Relaxed structures: RuCuAl4

Films of RuCuAl4 with (100) faces were cut to different thicknesses. Each has the bulk's composition, and bare surfaces. Indices refer to the conventional cell of the ordered crystal (P21/m). The in-plane lattice was held at the bulk's, and all atoms relaxed.

The (100) surface of RuCuAl4 (P21/m), 4.1 Å film, relaxed in PBEsol (GPAW):
12
Lattice="5.6341 0 0 0 8.2887 0 0 0 15.6314" pbc="T T F"
Cu 1.409 3.247 6.747
Ru 1.409 7.369 6.732
Al 0.008 5.297 6.824
Al 2.809 5.297 6.824
Al 0.045 1.159 6.984
Al 2.772 1.159 6.984
Al 2.862 7.368 8.647
Al 5.589 7.368 8.647
Al 2.825 3.23 8.808
Al 5.626 3.23 8.808
Ru 4.226 1.158 8.899
Cu 4.226 5.28 8.884

The (100) surface of RuCuAl4 (P21/m), 8.2 Å film, relaxed in PBEsol (GPAW):
24
Lattice="5.6341 0 0 0 8.2887 0 0 0 19.7533" pbc="T T F"
Ru 1.409 7.467 6.71
Al 0.07 1.253 6.844
Al 2.747 1.253 6.844
Cu 1.409 3.383 6.805
Al 0.032 5.46 6.885
Al 2.785 5.46 6.885
Ru 4.226 1.281 8.753
Al 0.073 7.514 8.831
Al 2.744 7.514 8.831
Al 2.825 3.325 8.874
Al 5.627 3.325 8.874
Cu 4.226 5.396 8.863
Al 2.89 1.252 10.922
Al 5.561 1.252 10.922
Cu 1.409 3.369 10.891
Al 0.007 5.44 10.879
Al 2.81 5.44 10.879
Ru 1.409 7.485 11.001
Al 2.849 3.305 12.868
Al 5.602 3.305 12.868
Cu 4.226 5.383 12.949
Al 2.887 7.513 12.909
Al 5.564 7.513 12.909
Ru 4.226 1.299 13.044

The (100) surface of RuCuAl4 (P21/m), 12.4 Å film, relaxed in PBEsol (GPAW):
36
Lattice="5.6341 0 0 0 8.2887 0 0 0 23.8752" pbc="T T F"
Ru 1.409 7.379 6.583
Cu 1.409 3.243 6.837
Al 0.032 5.296 6.784
Al 2.785 5.296 6.784
Al 0.053 1.163 7.011
Al 2.764 1.163 7.011
Al 0.037 7.329 8.636
Al 2.78 7.329 8.636
Cu 4.226 5.273 8.791
Al 2.819 3.241 8.907
Al 5.632 3.241 8.907
Ru 4.226 1.114 9.009
Ru 1.409 7.663 10.696
Al 0.014 5.552 10.854
Al 2.803 5.552 10.854
Cu 1.409 3.497 10.978
Al 2.83 1.432 11.082
Al 5.621 1.432 11.082
Al 0.013 7.572 12.793
Al 2.804 7.572 12.793
Cu 4.226 5.507 12.898
Al 2.831 3.452 13.021
Al 5.62 3.452 13.021
Ru 4.226 1.341 13.179
Ru 1.409 7.89 14.866
Al 0.002 5.763 14.968
Al 2.815 5.763 14.968
Cu 1.409 3.731 15.084
Al 2.854 1.675 15.239
Al 5.597 1.675 15.239
Al 2.87 7.841 16.864
Al 5.581 7.841 16.864
Cu 4.226 5.761 17.039
Al 2.849 3.708 17.092
Al 5.602 3.708 17.092
Ru 4.226 1.625 17.293
